Crystal record: SrLaAg2Pb2 (P-3m1)

SrLaAg2Pb2 was built from BaLaPd2Sb2 (P-3m1) by replacing Ba by Sr, then replacing Pd by Ag, then replacing Sb by Pb.

Method
r2SCAN: meta-GGA DFT, gave the structure
HSE06: hybrid DFT, relaxed for itself
PBEsol: plane-wave DFT, relaxed for itself

Computing times, on virtual CPUs of a shared Intel Xeon server
Method | k-points | One run
r2SCAN | 9×9×4 | 1.7 min on 1 CPU
PBEsol | 9×9×4 | 63 s on 1 CPU
r2SCAN+SOC | 9×9×4 | 1.8 min on 2 CPUs
HSE06 | 7×7×3 | 57 s on 4 CPUs
One run is the wall time to compute the 6-atom cell from scratch, at fixed geometry with those k-points, plus any analysis of its bands, orbitals and charges, which differs between methods.

A machine-learned potential finds that this structure, once disturbed, distorts and gains at least 8 meV per atom. HSE06 tends to make a metal's bands too wide and its moments too large, so a GGA is often nearer to measurement. The density of states is a broadened average over interpolated bands, and can be 20% or more from the value at the Fermi level itself.

Structure
The crystal is trigonal (P-3m1). Its primitive cell in fractional coordinates:
a, b, c = 4.943, 4.943, 8.131 Å; α, β, γ = 90°, 90°, 120°
Ag 0.3333 0.6667 0.2657
Ag 0.6667 0.3333 0.7343
Pb 0.3333 0.6667 0.7238
Pb 0.6667 0.3333 0.2762
Sr 0 0 0
La 0 0 0.5

Stability
At 0 K, r2SCAN finds it unstable, with imaginary vibration at the zone centre (down to 28i cm⁻¹).

Properties
Formation energy (eV/atom): r2SCAN gives −0.543, HSE06 gives −0.532, PBEsol gives −0.460
Volume per atom (Å³): r2SCAN gives 28.68, HSE06 gives 28.81, PBEsol gives 27.52
Bulk modulus (GPa): HSE06 gives 43, PBEsol gives 45
Density of states at E_F (states/eV per atom): r2SCAN gives 0.47, HSE06 gives 0.34, PBEsol gives 0.44
Shear modulus (GPa): PBEsol gives 27
Debye temperature from elasticity (K): PBEsol gives 192

It has no band gap in r2SCAN. It has none in HSE06 either.